Relaxed structures: Ag4Al3

Biaxial strain was applied to Ag4Al3 in the (001) plane. Positive strain is tensile. The atoms and the rest of the lattice relaxed, so that the only stress is the imposed one.

Ag4Al3 (I4mm), relaxed in r2SCAN (VASP):
{"group": "I4mm", "cell": {"a": 2.857, "c": 28.493}, "sites": [["Ag", "2a", 0, 0, 0.0003], ["Ag", "2a", 0, 0, 0.2881], ["Ag", "2a", 0, 0, 0.7128], ["Ag", "2a", 0, 0, 0.8637], ["Al", "2a", 0, 0, 0.1442], ["Al", "2a", 0, 0, 0.4312], ["Al", "2a", 0, 0, 0.5716]]}

Ag4Al3 (I4mm), relaxed in PBEsol (VASP):
{"group": "I4mm", "cell": {"a": 2.853, "c": 28.106}, "sites": [["Ag", "2a", 0, 0, 0.2885], ["Ag", "2a", 0, 0, 0.7143], ["Ag", "2a", 0, 0, 0.863], ["Ag", "2a", 0, 0, 0.9994], ["Al", "2a", 0, 0, 0.146], ["Al", "2a", 0, 0, 0.4302], ["Al", "2a", 0, 0, 0.5706]]}

Ag4Al3 (I4mm), -1.2% biaxial strain in the (001) plane, relaxed in r2SCAN (VASP):
{"group": "I4mm", "cell": {"a": 2.822, "c": 28.883}, "sites": [["Ag", "2a", 0, 0, 0.0005], ["Ag", "2a", 0, 0, 0.288], ["Ag", "2a", 0, 0, 0.7126], ["Ag", "2a", 0, 0, 0.8636], ["Al", "2a", 0, 0, 0.144], ["Al", "2a", 0, 0, 0.4313], ["Al", "2a", 0, 0, 0.5717]]}

Ag4Al3 (I4mm), -1.2% biaxial strain in the (001) plane, relaxed in PBEsol (VASP):
{"group": "I4mm", "cell": {"a": 2.819, "c": 28.479}, "sites": [["Ag", "2a", 0, 0, 0.2883], ["Ag", "2a", 0, 0, 0.7139], ["Ag", "2a", 0, 0, 0.863], ["Ag", "2a", 0, 0, 0.9997], ["Al", "2a", 0, 0, 0.1455], ["Al", "2a", 0, 0, 0.4305], ["Al", "2a", 0, 0, 0.571]]}

Ag4Al3 (I4mm), +1.2% biaxial strain in the (001) plane, relaxed in r2SCAN (VASP):
{"group": "I4mm", "cell": {"a": 2.891, "c": 27.975}, "sites": [["Ag", "2a", 0, 0, 0.0004], ["Ag", "2a", 0, 0, 0.2881], ["Ag", "2a", 0, 0, 0.7126], ["Ag", "2a", 0, 0, 0.8638], ["Al", "2a", 0, 0, 0.1436], ["Al", "2a", 0, 0, 0.4312], ["Al", "2a", 0, 0, 0.5722]]}

Ag4Al3 (I4mm), +1.2% biaxial strain in the (001) plane, relaxed in PBEsol (VASP):
{"group": "I4mm", "cell": {"a": 2.887, "c": 27.611}, "sites": [["Ag", "2a", 0, 0, 0.2886], ["Ag", "2a", 0, 0, 0.7142], ["Ag", "2a", 0, 0, 0.863], ["Ag", "2a", 0, 0, 0.9994], ["Al", "2a", 0, 0, 0.1457], ["Al", "2a", 0, 0, 0.4302], ["Al", "2a", 0, 0, 0.5709]]}

Ag4Al3 (I4mm), +2.4% biaxial strain in the (001) plane, relaxed in r2SCAN (VASP):
{"group": "I4mm", "cell": {"a": 2.925, "c": 27.47}, "sites": [["Ag", "2a", 0, 0, 0.0002], ["Ag", "2a", 0, 0, 0.2882], ["Ag", "2a", 0, 0, 0.7127], ["Ag", "2a", 0, 0, 0.8638], ["Al", "2a", 0, 0, 0.1436], ["Al", "2a", 0, 0, 0.431], ["Al", "2a", 0, 0, 0.5723]]}

Ag4Al3 (I4mm), +2.4% biaxial strain in the (001) plane, relaxed in PBEsol (VASP):
{"group": "I4mm", "cell": {"a": 2.921, "c": 27.049}, "sites": [["Ag", "2a", 0, 0, 0.2886], ["Ag", "2a", 0, 0, 0.7143], ["Ag", "2a", 0, 0, 0.863], ["Ag", "2a", 0, 0, 0.9992], ["Al", "2a", 0, 0, 0.1456], ["Al", "2a", 0, 0, 0.43], ["Al", "2a", 0, 0, 0.5712]]}

Ag4Al3 (I4mm), +2.4% biaxial strain in the (001) plane, other dimensions held, relaxed in r2SCAN (VASP):
{"group": "I4mm", "cell": {"a": 2.925, "c": 28.499}, "sites": [["Ag", "2a", 0, 0, 0.0001], ["Ag", "2a", 0, 0, 0.2882], ["Ag", "2a", 0, 0, 0.7128], ["Ag", "2a", 0, 0, 0.8638], ["Al", "2a", 0, 0, 0.1441], ["Al", "2a", 0, 0, 0.431], ["Al", "2a", 0, 0, 0.5719]]}

Ag4Al3 (I4mm), +2.4% biaxial strain in the (001) plane, other dimensions held, relaxed in PBEsol (VASP):
{"group": "I4mm", "cell": {"a": 2.921, "c": 28.106}, "sites": [["Ag", "2a", 0, 0, 0.2889], ["Ag", "2a", 0, 0, 0.715], ["Ag", "2a", 0, 0, 0.8629], ["Ag", "2a", 0, 0, 0.9985], ["Al", "2a", 0, 0, 0.147], ["Al", "2a", 0, 0, 0.4296], ["Al", "2a", 0, 0, 0.57]]}
